Crystal record: LuPo (R-3m)

This crystal was modelled from DyPo (Fm-3m) by replacing Dy by Lu.

How was it computed?
The geometry is from PBEsol (our DFT code, 600 eV cutoff) under symmetry constraints. Values from r2SCAN (VASP) follow a separate relaxation.

Computing times, on virtual CPUs of a shared AMD EPYC server
Method | k-points | One run
PBEsol (our DFT code) | 10×10×10 | 2.4 min on 1 CPU
r2SCAN (VASP) | 10×10×10 | not given
TM (VASP) | 10×10×10 | not given
HSE06 (our DFT code) | 6×6×6 | 74 s on 16 CPUs
HSE03 (VASP) | 6×6×6 | not given
One run is the wall time to compute the 4-atom cell from scratch, at fixed geometry with those k-points, plus any analysis of its bands, orbitals and charges, which differs between methods.

Spin-orbit coupling splits the 6p bands of Po by 2 eV or more, so the gaps, masses and densities of states of a method without it are rough. The density of states is a broadened average over interpolated bands, and can be 20% or more from the value at the Fermi level itself.

What does the calculation predict?
Property | PBEsol | r2SCAN
Formation energy (eV/atom) | −0.709 | −0.839
Volume per atom (Å³) | 29.14 | 30.18
Bulk modulus (GPa) | 57 | n/a
Density of states within 0.4 eV of E_F (states/eV per atom) | 0.61 | 0.58
Shear modulus (GPa) | 24 | n/a
Debye temperature from elasticity (K) | 162 | n/a

It has no band gap in PBEsol, and the states at the Fermi level are mainly Lu d.

What has been measured?
A sample of this composition has been made, with a cell that fits Fm-3m (Kershner et al., 1966).

What is known of its stability?
At 0 K, PBEsol finds no imaginary vibration at the zone centre.

Where are the atoms?
The crystal is trigonal (R-3m). Its 4-atom cell in POSCAR format:
LuPo
1.0
0 0 -4.092
-3.5437 0 2.046
1.1812 8.0377 -2.046
Lu Po
2 2
Direct
0 0 0
0.5 0.5 0.5
0.75 0.25 0.75
0.25 0.75 0.25